Relaxed structures: In2GaAl3N6

Hydrostatic pressure was applied to In2GaAl3N6. The atoms and the lattice relaxed at each pressure.

In2GaAl3N6 (P3m1), at 2.5 GPa, relaxed in PBE:
{"group": "P3m1", "cell": {"a": 3.264, "c": 16.077}, "sites": [["Al", "1b", "1/3", "2/3", 0.3414], ["Al", "1c", "2/3", "1/3", 0.4937], ["Al", "1c", "2/3", "1/3", 0.8371], ["Ga", "1b", "1/3", "2/3", 0.9942], ["In", "1b", "1/3", "2/3", 0.6662], ["In", "1c", "2/3", "1/3", 0.1704], ["N", "1b", "1/3", "2/3", 0.1146], ["N", "1b", "1/3", "2/3", 0.4588], ["N", "1b", "1/3", "2/3", 0.8028], ["N", "1c", "2/3", "1/3", 0.307], ["N", "1c", "2/3", "1/3", 0.6101], ["N", "1c", "2/3", "1/3", 0.9548]]}

In2GaAl3N6 (P3m1), at 5 GPa, relaxed in PBE:
{"group": "P3m1", "cell": {"a": 3.247, "c": 16.009}, "sites": [["Al", "1b", "1/3", "2/3", 0.3413], ["Al", "1c", "2/3", "1/3", 0.4936], ["Al", "1c", "2/3", "1/3", 0.8371], ["Ga", "1b", "1/3", "2/3", 0.9941], ["In", "1b", "1/3", "2/3", 0.6664], ["In", "1c", "2/3", "1/3", 0.1706], ["N", "1b", "1/3", "2/3", 0.1145], ["N", "1b", "1/3", "2/3", 0.4588], ["N", "1b", "1/3", "2/3", 0.8028], ["N", "1c", "2/3", "1/3", 0.3071], ["N", "1c", "2/3", "1/3", 0.61], ["N", "1c", "2/3", "1/3", 0.9548]]}

In2GaAl3N6 (P3m1), at 10 GPa, relaxed in PBE:
{"group": "P3m1", "cell": {"a": 3.217, "c": 15.887}, "sites": [["Al", "1b", "1/3", "2/3", 0.3413], ["Al", "1c", "2/3", "1/3", 0.4934], ["Al", "1c", "2/3", "1/3", 0.837], ["Ga", "1b", "1/3", "2/3", 0.994], ["In", "1b", "1/3", "2/3", 0.6668], ["In", "1c", "2/3", "1/3", 0.171], ["N", "1b", "1/3", "2/3", 0.1142], ["N", "1b", "1/3", "2/3", 0.4588], ["N", "1b", "1/3", "2/3", 0.8029], ["N", "1c", "2/3", "1/3", 0.3071], ["N", "1c", "2/3", "1/3", 0.6097], ["N", "1c", "2/3", "1/3", 0.9547]]}

In2GaAl3N6 (P3m1), at 10 GPa, relaxed in r2SCAN:
{"group": "P3m1", "cell": {"a": 3.194, "c": 15.78}, "sites": [["Al", "1b", "1/3", "2/3", 0.3412], ["Al", "1c", "2/3", "1/3", 0.4936], ["Al", "1c", "2/3", "1/3", 0.8374], ["Ga", "1b", "1/3", "2/3", 0.9941], ["In", "1b", "1/3", "2/3", 0.6669], ["In", "1c", "2/3", "1/3", 0.1707], ["N", "1b", "1/3", "2/3", 0.114], ["N", "1b", "1/3", "2/3", 0.4587], ["N", "1b", "1/3", "2/3", 0.8029], ["N", "1c", "2/3", "1/3", 0.3067], ["N", "1c", "2/3", "1/3", 0.6099], ["N", "1c", "2/3", "1/3", 0.955]]}
